Relaxed structures: YCo2P2

Biaxial strain was applied to YCo2P2 in the (100) plane. Positive strain is tensile. Indices refer to the conventional cell of the ordered crystal (I4/mmm). The atoms and the rest of the lattice relaxed, so that the only stress is the imposed one.

YCo2P2 (I4/mmm), spin-polarized, relaxed in OFR2 (VASP):
{"group": "I4/mmm", "cell": {"a": 3.806, "c": 9.347}, "sites": [["Co", "4d", 0, 0.5, 0.25], ["P", "4e", 0, 0, 0.3715], ["Y", "2a", 0, 0, 0]]}

YCo2P2 (I4/mmm), -0.8% biaxial strain in the (100) plane, spin-polarized, relaxed in r2SCAN (our DFT code):
{"group": "Immm", "cell": {"a": 3.805, "b": 3.852, "c": 9.273}, "sites": [["Co", "4j", 0, 0.5, 0.2505], ["P", "4i", 0, 0, 0.3711], ["Y", "2a", 0, 0, 0]]}

YCo2P2 (I4/mmm), -0.8% biaxial strain in the (100) plane, spin-polarized, relaxed in PBEsol (our DFT code):
{"group": "Immm", "cell": {"a": 3.756, "b": 3.804, "c": 9.248}, "sites": [["Co", "4j", 0, 0.5, 0.2506], ["P", "4i", 0, 0, 0.3735], ["Y", "2a", 0, 0, 0]]}

YCo2P2 (I4/mmm), -0.8% biaxial strain in the (100) plane, spin-polarized, relaxed in OFR2 (VASP):
{"group": "Immm", "cell": {"a": 3.775, "b": 3.823, "c": 9.271}, "sites": [["Co", "4j", 0, 0.5, 0.2506], ["P", "4i", 0, 0, 0.3721], ["Y", "2a", 0, 0, 0]]}

YCo2P2 (I4/mmm), -0.8% biaxial strain in the (100) plane, spin-polarized, relaxed in HSE06 (our DFT code):
{"group": "Immm", "cell": {"a": 3.826, "b": 3.874, "c": 9.089}, "sites": [["Co", "4j", 0, 0.5, 0.2506], ["P", "4i", 0, 0, 0.3718], ["Y", "2a", 0, 0, 0]]}

YCo2P2 (I4/mmm), -1.6% biaxial strain in the (100) plane, spin-polarized, relaxed in r2SCAN (our DFT code):
{"group": "Immm", "cell": {"a": 3.774, "b": 3.869, "c": 9.198}, "sites": [["Co", "4j", 0, 0.5, 0.2511], ["P", "4i", 0, 0, 0.3717], ["Y", "2a", 0, 0, 0]]}

YCo2P2 (I4/mmm), -1.6% biaxial strain in the (100) plane, spin-polarized, relaxed in PBEsol (our DFT code):
{"group": "Immm", "cell": {"a": 3.725, "b": 3.822, "c": 9.174}, "sites": [["Co", "4j", 0, 0.5, 0.2512], ["P", "4i", 0, 0, 0.374], ["Y", "2a", 0, 0, 0]]}

YCo2P2 (I4/mmm), -1.6% biaxial strain in the (100) plane, spin-polarized, relaxed in OFR2 (VASP):
{"group": "Immm", "cell": {"a": 3.745, "b": 3.841, "c": 9.196}, "sites": [["Co", "4j", 0, 0.5, 0.2513], ["P", "4i", 0, 0, 0.3727], ["Y", "2a", 0, 0, 0]]}

YCo2P2 (I4/mmm), -1.6% biaxial strain in the (100) plane, spin-polarized, relaxed in HSE06 (our DFT code):
{"group": "Immm", "cell": {"a": 3.796, "b": 3.891, "c": 9.015}, "sites": [["Co", "4j", 0, 0.5, 0.2512], ["P", "4i", 0, 0, 0.3721], ["Y", "2a", 0, 0, 0]]}

YCo2P2 (I4/mmm), -2.4% biaxial strain in the (100) plane, spin-polarized, relaxed in r2SCAN (our DFT code):
{"group": "Immm", "cell": {"a": 3.744, "b": 3.886, "c": 9.123}, "sites": [["Co", "4j", 0, 0.5, 0.2516], ["P", "4i", 0, 0, 0.3722], ["Y", "2a", 0, 0, 0]]}

YCo2P2 (I4/mmm), -2.4% biaxial strain in the (100) plane, spin-polarized, relaxed in PBEsol (our DFT code):
{"group": "Immm", "cell": {"a": 3.695, "b": 3.841, "c": 9.099}, "sites": [["Co", "4j", 0, 0.5, 0.2518], ["P", "4i", 0, 0, 0.3743], ["Y", "2a", 0, 0, 0]]}

YCo2P2 (I4/mmm), -2.4% biaxial strain in the (100) plane, spin-polarized, relaxed in OFR2 (VASP):
{"group": "Immm", "cell": {"a": 3.715, "b": 3.859, "c": 9.122}, "sites": [["Co", "4j", 0, 0.5, 0.2519], ["P", "4i", 0, 0, 0.3732], ["Y", "2a", 0, 0, 0]]}

YCo2P2 (I4/mmm), -2.4% biaxial strain in the (100) plane, spin-polarized, relaxed in HSE06 (our DFT code):
{"group": "Immm", "cell": {"a": 3.765, "b": 3.908, "c": 8.942}, "sites": [["Co", "4j", 0, 0.5, 0.2519], ["P", "4i", 0, 0, 0.3723], ["Y", "2a", 0, 0, 0]]}

YCo2P2 (I4/mmm), -2.4% biaxial strain in the (100) plane, other dimensions held, spin-polarized, relaxed in r2SCAN (our DFT code):
{"group": "Immm", "cell": {"a": 3.744, "b": 3.836, "c": 9.123}, "sites": [["Co", "4j", 0, 0.5, 0.2511], ["P", "4i", 0, 0, 0.3726], ["Y", "2a", 0, 0, 0]]}

YCo2P2 (I4/mmm), -2.4% biaxial strain in the (100) plane, other dimensions held, spin-polarized, relaxed in PBEsol (our DFT code):
{"group": "Immm", "cell": {"a": 3.695, "b": 3.786, "c": 9.099}, "sites": [["Co", "4j", 0, 0.5, 0.2512], ["P", "4i", 0, 0, 0.3749], ["Y", "2a", 0, 0, 0]]}

YCo2P2 (I4/mmm), -2.4% biaxial strain in the (100) plane, other dimensions held, spin-polarized, relaxed in OFR2 (VASP):
{"group": "Immm", "cell": {"a": 3.715, "b": 3.806, "c": 9.122}, "sites": [["Co", "4j", 0, 0.5, 0.2513], ["P", "4i", 0, 0, 0.3737], ["Y", "2a", 0, 0, 0]]}

YCo2P2 (I4/mmm), -2.4% biaxial strain in the (100) plane, other dimensions held, spin-polarized, relaxed in HSE06 (our DFT code):
{"group": "Immm", "cell": {"a": 3.765, "b": 3.857, "c": 8.942}, "sites": [["Co", "4j", 0, 0.5, 0.2512], ["P", "4i", 0, 0, 0.3727], ["Y", "2a", 0, 0, 0]]}
